Relaxed structures: NaSbSeTe

In NaSbSeTe, every Sb atom was replaced by As or Bi. Each began in the structure of NaSbSeTe, and the atoms and the lattice relaxed within its symmetry.

NaBiSeTe (P3m1), unstable to distortion according to a learned potential, relaxed in PBEsol (GPAW):
{"group": "P3m1", "cell": {"a": 5.073, "c": 6.214}, "sites": [["Bi", "1b", "1/3", "2/3", 0.4725], ["Na", "1a", 0, 0, 0.9274], ["Se", "1a", 0, 0, 0.4203], ["Te", "1b", "1/3", "2/3", 0.9298]]}

NaAsSeTe (P3m1), held on the lattice of NaSbSeTe, relaxed in PBEsol (GPAW):
{"group": "P3m1", "cell": {"a": 5.002, "c": 6.181}, "sites": [["As", "1b", "1/3", "2/3", 0.4891], ["Na", "1a", 0, 0, 0.9429], ["Se", "1a", 0, 0, 0.4232], ["Te", "1b", "1/3", "2/3", 0.8947]]}
